Relaxed structures: PbSe

Hydrostatic pressure was applied to PbSe. The atoms and the lattice relaxed at each pressure.

PbSe (Fm-3m), relaxed in rSCAN (GPAW):
{"group": "Fm-3m", "cell": {"a": 6.173}, "sites": [["Pb", "4a", 0, 0, 0], ["Se", "4b", 0, 0, 0.5]]}

PbSe (Fm-3m), at 2 GPa, relaxed in PBE (GPAW):
{"group": "Fm-3m", "cell": {"a": 6.128}, "sites": [["Pb", "4a", 0, 0, 0], ["Se", "4b", 0, 0, 0.5]]}

PbSe (Fm-3m), at 4 GPa, relaxed in r2SCAN (VASP):
{"group": "Fm-3m", "cell": {"a": 6.042}, "sites": [["Pb", "4a", 0, 0, 0], ["Se", "4b", 0, 0, 0.5]]}

PbSe (Fm-3m), at 4 GPa, relaxed in PBE (GPAW):
{"group": "Fm-3m", "cell": {"a": 6.06}, "sites": [["Pb", "4a", 0, 0, 0], ["Se", "4b", 0, 0, 0.5]]}

PbSe (Fm-3m), at 4 GPa, relaxed in rSCAN (GPAW):
{"group": "Fm-3m", "cell": {"a": 6.037}, "sites": [["Pb", "4a", 0, 0, 0], ["Se", "4b", 0, 0, 0.5]]}

PbSe (Fm-3m), at 6 GPa, relaxed in r2SCAN (VASP):
{"group": "Fm-3m", "cell": {"a": 5.987}, "sites": [["Pb", "4a", 0, 0, 0], ["Se", "4b", 0, 0, 0.5]]}

PbSe (Fm-3m), at 6 GPa, relaxed in PBE (GPAW):
{"group": "Fm-3m", "cell": {"a": 5.999}, "sites": [["Pb", "4a", 0, 0, 0], ["Se", "4b", 0, 0, 0.5]]}
